Relaxed structures: SiGe

Biaxial strain was applied to SiGe in the (001) plane. Positive strain is tensile. The atoms and the rest of the lattice relaxed, so that the only stress is the imposed one.

SiGe (F-43m), relaxed in PBEsol (GPAW):
{"group": "F-43m", "cell": {"a": 5.557}, "sites": [["Ge", "4d", 0.25, 0.25, 0.75], ["Si", "4b", 0, 0, 0.5]]}

SiGe (F-43m), -0.8% biaxial strain in the (001) plane, relaxed in PBEsol (GPAW):
{"group": "I-4m2", "cell": {"a": 3.898, "c": 5.591}, "sites": [["Ge", "2c", 0, 0.5, 0.25], ["Si", "2b", 0, 0, 0.5]]}

SiGe (F-43m), -0.8% biaxial strain in the (001) plane, relaxed in PBE (VASP):
{"group": "I-4m2", "cell": {"a": 3.939, "c": 5.647}, "sites": [["Ge", "2c", 0, 0.5, 0.25], ["Si", "2b", 0, 0, 0.5]]}

SiGe (F-43m), -0.8% biaxial strain in the (001) plane, relaxed in r2SCAN (VASP):
{"group": "I-4m2", "cell": {"a": 3.895, "c": 5.585}, "sites": [["Ge", "2c", 0, 0.5, 0.25], ["Si", "2b", 0, 0, 0.5]]}

SiGe (F-43m), -0.8% biaxial strain in the (001) plane, relaxed in LDA (SIESTA):
{"group": "I-4m2", "cell": {"a": 3.878, "c": 5.561}, "sites": [["Ge", "2c", 0, 0.5, 0.25], ["Si", "2b", 0, 0, 0.5]]}

SiGe (F-43m), -1.6% biaxial strain in the (001) plane, relaxed in PBEsol (GPAW):
{"group": "I-4m2", "cell": {"a": 3.867, "c": 5.626}, "sites": [["Ge", "2c", 0, 0.5, 0.25], ["Si", "2b", 0, 0, 0.5]]}

SiGe (F-43m), -1.6% biaxial strain in the (001) plane, relaxed in PBE (VASP):
{"group": "I-4m2", "cell": {"a": 3.907, "c": 5.679}, "sites": [["Ge", "2c", 0, 0.5, 0.25], ["Si", "2b", 0, 0, 0.5]]}

SiGe (F-43m), -1.6% biaxial strain in the (001) plane, relaxed in r2SCAN (VASP):
{"group": "I-4m2", "cell": {"a": 3.864, "c": 5.617}, "sites": [["Ge", "2c", 0, 0.5, 0.25], ["Si", "2b", 0, 0, 0.5]]}

SiGe (F-43m), -1.6% biaxial strain in the (001) plane, relaxed in LDA (SIESTA):
{"group": "I-4m2", "cell": {"a": 3.846, "c": 5.594}, "sites": [["Ge", "2c", 0, 0.5, 0.25], ["Si", "2b", 0, 0, 0.5]]}

SiGe (F-43m), -2.4% biaxial strain in the (001) plane, relaxed in PBEsol (GPAW):
{"group": "I-4m2", "cell": {"a": 3.835, "c": 5.66}, "sites": [["Ge", "2c", 0, 0.5, 0.25], ["Si", "2b", 0, 0, 0.5]]}

SiGe (F-43m), -2.4% biaxial strain in the (001) plane, relaxed in PBE (VASP):
{"group": "I-4m2", "cell": {"a": 3.875, "c": 5.711}, "sites": [["Ge", "2c", 0, 0.5, 0.25], ["Si", "2b", 0, 0, 0.5]]}

SiGe (F-43m), -2.4% biaxial strain in the (001) plane, relaxed in r2SCAN (VASP):
{"group": "I-4m2", "cell": {"a": 3.832, "c": 5.649}, "sites": [["Ge", "2c", 0, 0.5, 0.25], ["Si", "2b", 0, 0, 0.5]]}

SiGe (F-43m), -2.4% biaxial strain in the (001) plane, relaxed in LDA (SIESTA):
{"group": "I-4m2", "cell": {"a": 3.815, "c": 5.627}, "sites": [["Ge", "2c", 0, 0.5, 0.25], ["Si", "2b", 0, 0, 0.5]]}

SiGe (F-43m), -2.4% biaxial strain in the (001) plane, other dimensions held, relaxed in PBEsol (GPAW):
{"group": "I-4m2", "cell": {"a": 3.835, "c": 5.557}, "sites": [["Ge", "2c", 0, 0.5, 0.25], ["Si", "2b", 0, 0, 0.5]]}

SiGe (F-43m), -2.4% biaxial strain in the (001) plane, other dimensions held, relaxed in PBE (VASP):
{"group": "I-4m2", "cell": {"a": 3.875, "c": 5.615}, "sites": [["Ge", "2c", 0, 0.5, 0.25], ["Si", "2b", 0, 0, 0.5]]}

SiGe (F-43m), -2.4% biaxial strain in the (001) plane, other dimensions held, relaxed in r2SCAN (VASP):
{"group": "I-4m2", "cell": {"a": 3.832, "c": 5.553}, "sites": [["Ge", "2c", 0, 0.5, 0.25], ["Si", "2b", 0, 0, 0.5]]}

SiGe (F-43m), -2.4% biaxial strain in the (001) plane, other dimensions held, relaxed in LDA (SIESTA):
{"group": "I-4m2", "cell": {"a": 3.815, "c": 5.528}, "sites": [["Ge", "2c", 0, 0.5, 0.25], ["Si", "2b", 0, 0, 0.5]]}
